Zr2Ti2TeSSe6 (Pm)

This crystal was modelled from Zr2SSe3 (Pmn21) by replacing 50% of the S by Te in an ordered pattern, then making a 1 + 1 superlattice of Zr and Ti (001) planes (on the ordered crystal's own axes).

Method
We optimised the atoms and lattice with plane-wave r2SCAN+D3(BJ) in VASP, keeping the symmetry. We then ran LDA (GPAW) on the result. For comparison we relaxed it with rev-vdW-DF2 (Quantum ESPRESSO).

Computing times, on virtual CPUs of a shared Intel Xeon server
Method | k-points | One run
r2SCAN+D3(BJ) (VASP) | 8×5×2 | not given
r2SCAN+D3(BJ) (GPAW) | 8×5×2 | 3.4 min on 8 CPUs
rev-vdW-DF2 (Quantum ESPRESSO) | 8×5×2 | not given
LDA (GPAW) | 8×5×2 | 4.7 min on 2 CPUs
revTPSS (VASP) | 8×5×2 | not given
MN15-L (VASP) | 8×5×2 | not given
One run is the wall time to compute the 12-atom cell from scratch, at fixed geometry with those k-points, plus any analysis of its bands, orbitals and charges, which differs between methods.

The formation energy's elemental references include the S8 molecule. The density of states is a broadened average over interpolated bands, and can be 20% or more from the value at the Fermi level itself.

Structure
data_Zr2Ti2TeSSe6
_symmetry_space_group_name_H-M 'Pm'
_symmetry_Int_Tables_number 6
_cell_length_a 6.37
_cell_length_b 3.672
_cell_length_c 12.52
_cell_angle_alpha 90
_cell_angle_beta 90.09
_cell_angle_gamma 90
loop_
_atom_site_label
_atom_site_fract_x
_atom_site_fract_y
_atom_site_fract_z
Te1 0.9149 0 0.3605
S1 0.0833 0.5 0.8958
Se1 0.5842 0 0.8823
Se2 0.4163 0.5 0.3842
Se3 0.2531 0 0.1177
Se4 0.7517 0.5 0.6413
Se5 0.249 0 0.6435
Se6 0.7489 0.5 0.1149
Ti1 0.9214 0 0.9961
Zr1 0.0864 0.5 0.5162
Zr2 0.5794 0 0.5137
Ti2 0.4113 0.5 0.9974

Properties
Formation energy (eV/atom): r2SCAN+D3(BJ) gives −1.363, rev-vdW-DF2 gives −1.202
Volume per atom (Å³): r2SCAN+D3(BJ) gives 24.41, rev-vdW-DF2 gives 24.18
Density of states within 0.4 eV of E_F (states/eV per atom): r2SCAN+D3(BJ) gives 0.34, rev-vdW-DF2 gives 0.38, LDA gives 0.41

It has no band gap in r2SCAN+D3(BJ), and the states at the Fermi level are mainly Ti d. The tight-binding model GFN1-xTB has no result, as it relaxes the crystal to another structure.